Relaxed structures: Ga3Al5PAs7

Hydrostatic pressure was applied to Ga3Al5PAs7. The atoms and the lattice relaxed at each pressure.

Ga3Al5PAs7 (R3m), relaxed in HSE06 (VASP):
{"group": "R3m", "cell": {"a": 3.995, "c": 78.265}, "sites": [["Al", "3a", 0, 0, 0.0001], ["Al", "3a", 0, 0, 0.3754], ["Al", "3a", 0, 0, 0.499], ["Al", "3a", 0, 0, 0.6248], ["Al", "3a", 0, 0, 0.7507], ["As", "3a", 0, 0, 0.0315], ["As", "3a", 0, 0, 0.281], ["As", "3a", 0, 0, 0.4068], ["As", "3a", 0, 0, 0.5304], ["As", "3a", 0, 0, 0.6562], ["As", "3a", 0, 0, 0.782], ["As", "3a", 0, 0, 0.9057], ["Ga", "3a", 0, 0, 0.126], ["Ga", "3a", 0, 0, 0.2496], ["Ga", "3a", 0, 0, 0.8743], ["P", "3a", 0, 0, 0.1564]]}

Ga3Al5PAs7 (R3m), at 1.5 GPa, relaxed in HSE06 (VASP):
{"group": "R3m", "cell": {"a": 3.97, "c": 77.771}, "sites": [["Al", "3a", 0, 0, 0.0001], ["Al", "3a", 0, 0, 0.3754], ["Al", "3a", 0, 0, 0.499], ["Al", "3a", 0, 0, 0.6248], ["Al", "3a", 0, 0, 0.7507], ["As", "3a", 0, 0, 0.0315], ["As", "3a", 0, 0, 0.281], ["As", "3a", 0, 0, 0.4068], ["As", "3a", 0, 0, 0.5304], ["As", "3a", 0, 0, 0.6562], ["As", "3a", 0, 0, 0.7821], ["As", "3a", 0, 0, 0.9057], ["Ga", "3a", 0, 0, 0.1261], ["Ga", "3a", 0, 0, 0.2496], ["Ga", "3a", 0, 0, 0.8743], ["P", "3a", 0, 0, 0.1564]]}

Ga3Al5PAs7 (R3m), at 1.5 GPa, relaxed in PBEsol (VASP):
{"group": "R3m", "cell": {"a": 3.967, "c": 77.735}, "sites": [["Al", "3a", 0, 0, 0.2492], ["Al", "3a", 0, 0, 0.3753], ["Al", "3a", 0, 0, 0.501], ["Al", "3a", 0, 0, 0.6245], ["Al", "3a", 0, 0, 0.9999], ["As", "3a", 0, 0, 0.0944], ["As", "3a", 0, 0, 0.2178], ["As", "3a", 0, 0, 0.3439], ["As", "3a", 0, 0, 0.4696], ["As", "3a", 0, 0, 0.5931], ["As", "3a", 0, 0, 0.7192], ["As", "3a", 0, 0, 0.9685], ["Ga", "3a", 0, 0, 0.1257], ["Ga", "3a", 0, 0, 0.7506], ["Ga", "3a", 0, 0, 0.8738], ["P", "3a", 0, 0, 0.8435]]}

Ga3Al5PAs7 (R3m), at 1.5 GPa, relaxed in r2SCAN (VASP):
{"group": "R3m", "cell": {"a": 3.968, "c": 77.76}, "sites": [["Al", "3a", 0, 0, 0.2493], ["Al", "3a", 0, 0, 0.3753], ["Al", "3a", 0, 0, 0.501], ["Al", "3a", 0, 0, 0.6246], ["Al", "3a", 0, 0, 0.9999], ["As", "3a", 0, 0, 0.0943], ["As", "3a", 0, 0, 0.2179], ["As", "3a", 0, 0, 0.3438], ["As", "3a", 0, 0, 0.4696], ["As", "3a", 0, 0, 0.5932], ["As", "3a", 0, 0, 0.7191], ["As", "3a", 0, 0, 0.9685], ["Ga", "3a", 0, 0, 0.1256], ["Ga", "3a", 0, 0, 0.7505], ["Ga", "3a", 0, 0, 0.8739], ["P", "3a", 0, 0, 0.8436]]}

Ga3Al5PAs7 (R3m), at 3 GPa, relaxed in HSE06 (VASP):
{"group": "R3m", "cell": {"a": 3.946, "c": 77.299}, "sites": [["Al", "3a", 0, 0, 0.2493], ["Al", "3a", 0, 0, 0.3752], ["Al", "3a", 0, 0, 0.501], ["Al", "3a", 0, 0, 0.6246], ["Al", "3a", 0, 0, 0.9999], ["As", "3a", 0, 0, 0.0943], ["As", "3a", 0, 0, 0.2179], ["As", "3a", 0, 0, 0.3438], ["As", "3a", 0, 0, 0.4696], ["As", "3a", 0, 0, 0.5932], ["As", "3a", 0, 0, 0.719], ["As", "3a", 0, 0, 0.9685], ["Ga", "3a", 0, 0, 0.1257], ["Ga", "3a", 0, 0, 0.7505], ["Ga", "3a", 0, 0, 0.8739], ["P", "3a", 0, 0, 0.8436]]}

Ga3Al5PAs7 (R3m), at 3 GPa, relaxed in PBEsol (VASP):
{"group": "R3m", "cell": {"a": 3.943, "c": 77.268}, "sites": [["Al", "3a", 0, 0, 0.0001], ["Al", "3a", 0, 0, 0.3755], ["Al", "3a", 0, 0, 0.499], ["Al", "3a", 0, 0, 0.6247], ["Al", "3a", 0, 0, 0.7508], ["As", "3a", 0, 0, 0.0315], ["As", "3a", 0, 0, 0.2808], ["As", "3a", 0, 0, 0.4069], ["As", "3a", 0, 0, 0.5304], ["As", "3a", 0, 0, 0.6561], ["As", "3a", 0, 0, 0.7822], ["As", "3a", 0, 0, 0.9056], ["Ga", "3a", 0, 0, 0.1262], ["Ga", "3a", 0, 0, 0.2494], ["Ga", "3a", 0, 0, 0.8743], ["P", "3a", 0, 0, 0.1565]]}

Ga3Al5PAs7 (R3m), at 3 GPa, relaxed in r2SCAN (VASP):
{"group": "R3m", "cell": {"a": 3.945, "c": 77.311}, "sites": [["Al", "3a", 0, 0, 0.2493], ["Al", "3a", 0, 0, 0.3753], ["Al", "3a", 0, 0, 0.501], ["Al", "3a", 0, 0, 0.6246], ["Al", "3a", 0, 0, 0.9999], ["As", "3a", 0, 0, 0.0943], ["As", "3a", 0, 0, 0.2179], ["As", "3a", 0, 0, 0.3439], ["As", "3a", 0, 0, 0.4696], ["As", "3a", 0, 0, 0.5932], ["As", "3a", 0, 0, 0.7191], ["As", "3a", 0, 0, 0.9685], ["Ga", "3a", 0, 0, 0.1256], ["Ga", "3a", 0, 0, 0.7505], ["Ga", "3a", 0, 0, 0.8738], ["P", "3a", 0, 0, 0.8435]]}

Ga3Al5PAs7 (R3m), at 4.5 GPa, relaxed in HSE06 (VASP):
{"group": "R3m", "cell": {"a": 3.925, "c": 76.885}, "sites": [["Al", "3a", 0, 0, 0.0001], ["Al", "3a", 0, 0, 0.3754], ["Al", "3a", 0, 0, 0.499], ["Al", "3a", 0, 0, 0.6248], ["Al", "3a", 0, 0, 0.7507], ["As", "3a", 0, 0, 0.0315], ["As", "3a", 0, 0, 0.281], ["As", "3a", 0, 0, 0.4068], ["As", "3a", 0, 0, 0.5304], ["As", "3a", 0, 0, 0.6562], ["As", "3a", 0, 0, 0.7821], ["As", "3a", 0, 0, 0.9057], ["Ga", "3a", 0, 0, 0.1261], ["Ga", "3a", 0, 0, 0.2495], ["Ga", "3a", 0, 0, 0.8743], ["P", "3a", 0, 0, 0.1565]]}

Ga3Al5PAs7 (R3m), at 4.5 GPa, relaxed in PBEsol (VASP):
{"group": "R3m", "cell": {"a": 3.921, "c": 76.833}, "sites": [["Al", "3a", 0, 0, 0.2491], ["Al", "3a", 0, 0, 0.3753], ["Al", "3a", 0, 0, 0.5011], ["Al", "3a", 0, 0, 0.6245], ["Al", "3a", 0, 0, 0.9999], ["As", "3a", 0, 0, 0.0944], ["As", "3a", 0, 0, 0.2177], ["As", "3a", 0, 0, 0.3439], ["As", "3a", 0, 0, 0.4696], ["As", "3a", 0, 0, 0.5931], ["As", "3a", 0, 0, 0.7192], ["As", "3a", 0, 0, 0.9685], ["Ga", "3a", 0, 0, 0.1257], ["Ga", "3a", 0, 0, 0.7506], ["Ga", "3a", 0, 0, 0.8738], ["P", "3a", 0, 0, 0.8435]]}

Ga3Al5PAs7 (R3m), at 4.5 GPa, relaxed in r2SCAN (VASP):
{"group": "R3m", "cell": {"a": 3.924, "c": 76.897}, "sites": [["Al", "3a", 0, 0, 0.0001], ["Al", "3a", 0, 0, 0.3754], ["Al", "3a", 0, 0, 0.499], ["Al", "3a", 0, 0, 0.6247], ["Al", "3a", 0, 0, 0.7507], ["As", "3a", 0, 0, 0.0315], ["As", "3a", 0, 0, 0.2809], ["As", "3a", 0, 0, 0.4068], ["As", "3a", 0, 0, 0.5304], ["As", "3a", 0, 0, 0.6561], ["As", "3a", 0, 0, 0.7821], ["As", "3a", 0, 0, 0.9057], ["Ga", "3a", 0, 0, 0.1262], ["Ga", "3a", 0, 0, 0.2495], ["Ga", "3a", 0, 0, 0.8744], ["P", "3a", 0, 0, 0.1565]]}
